Tetragonal In2Al5 from first principles

The starting structure is that of Al (Im-3m), with 2/7 of the Al replaced by In in one ordered arrangement.

How was it computed?
Structure relaxed by PBEsol in the program VASP. Relaxed separately: the machine-learned potential SevenNet-l3i5.

Computing times, on virtual CPUs of a shared server
Method | k-points | One run
PBEsol (VASP) | 13×13×13 | 4 min on 2 CPUs
r2SCAN+rVV10 (VASP) | 13×13×13 | 10 min on 4 CPUs
SevenNet-l3i5 | n/a | under 1 s on 1 CPU
One run is the wall time to compute the 7-atom cell from scratch, at fixed geometry with those k-points, plus any analysis of its bands, orbitals and charges, which differs between methods.

A machine-learned potential finds that this structure, once disturbed, distorts and gains at least 7 meV per atom. The density of states is a broadened average over interpolated bands, and can be 20% or more from the value at the Fermi level itself.

Where are the atoms?
The crystal is tetragonal, I4/mmm (No. 139), with a = 2.951 Å, c = 30.605 Å. Its sites are Al 4e (0, 0, 0.3441), 4e (0, 0, 0.2190), 2b (0, 0, 1/2); In 4e (0, 0, 0.0782).

What does the calculation predict?
Formation energy (eV/atom): PBEsol gives 0.103, SevenNet-l3i5 gives 0.076
Volume per atom (Å³): PBEsol gives 19.03, SevenNet-l3i5 gives 19.52
Density of states at E_F (states/eV per atom): PBEsol gives 0.39

It has no band gap in PBEsol, and the states at the Fermi level are mainly Al p, In p and Al s.

What is known of its stability?
At 0 K, SevenNet-l3i5 finds it unstable, with imaginary vibration at the zone centre (down to 35i cm⁻¹). In PBEsol it is unstable against its elements.